Tetragonal Fe2PdNi9 from first principles

This crystal was built from Mn2CoNi9 (P4/mmm) by replacing Mn by Fe, then replacing Co by Pd.

PBEsol: plane-wave DFT (VASP), gave the structure
MACE-MPA-0: machine-learned potential, relaxed for itself

Computing times, on virtual CPUs of a shared Intel Xeon server
Method | k-points | One run
PBEsol (VASP) | 9×9×3 | not given
MACE-MPA-0 | n/a | under 1 s on 1 CPU
PBEsol+DMFT (w2dynamics) | 10×10×4 | 22 min on 16 CPUs
One run is the wall time to compute the 12-atom cell from scratch, at fixed geometry with those k-points, plus any analysis of its bands, orbitals and charges, which differs between methods. DMFT's k-points and times are for primitive cells, which can have fewer atoms, and one run covers its bands and all the iterations of its loop.

The anisotropy is the energy with the spins across an axis, as a mean over such directions, less that with them along it. Here that axis is the crystal's main axis of symmetry. It is the spin-orbit part alone, with no dipolar or shape energy, for a perfectly ordered crystal at 0 K, from the magnetic force theorem on a finer k-mesh than the one listed (in the first method, 18×18×6). In tests on 17 metals, PBEsol gave the measured sign for 16, but came within a factor of two for only 10. The spins were started parallel, and another order may lie lower.

Property | PBEsol | MACE-MPA-0
Formation energy (eV/atom) | −0.045 | −0.046
Spin moment per atom (μB) | 0.94 | n/a
Volume per atom (Å³) | 10.90 | 11.50
Magnetocrystalline anisotropy (positive for an easy axis), in meV/atom | −0.029 | n/a
Magnetocrystalline anisotropy per volume (positive for an easy axis), in MJ/m³ | −0.43 | n/a

It has no band gap in PBEsol, and the states at the Fermi level are mainly Ni d. Dynamical mean-field theory (PBEsol+DMFT in w2dynamics; U = 6.6 eV and J = 0.82 eV on Fe d; U = 8.5 eV and J = 0.93 eV on Ni d; U = 5.1 eV and J = 0.7 eV on Pd d) describes the paramagnet at 600 K. Such results depend on U and J. The paramagnet is a bad metal, in which d electrons of Fe scatter too strongly to form quasiparticles, so it has no mass enhancement. It has unscreened d moments of up to 2.5 μB.

At 0 K, MACE-MPA-0 finds no imaginary vibration in a supercell of 48 atoms.

data_Fe2PdNi9
_symmetry_space_group_name_H-M 'P4/mmm'
_symmetry_Int_Tables_number 123
_cell_length_a 3.525
_cell_length_b 3.525
_cell_length_c 10.523
_cell_angle_alpha 90
_cell_angle_beta 90
_cell_angle_gamma 90
loop_
_atom_site_label
_atom_site_fract_x
_atom_site_fract_y
_atom_site_fract_z
Fe1 0 0 0.3351
Pd1 0 0 0
Ni1 0.5 0.5 0
Ni2 0 0.5 0.5
Ni3 0.5 0.5 0.3374
Ni4 0 0.5 0.1758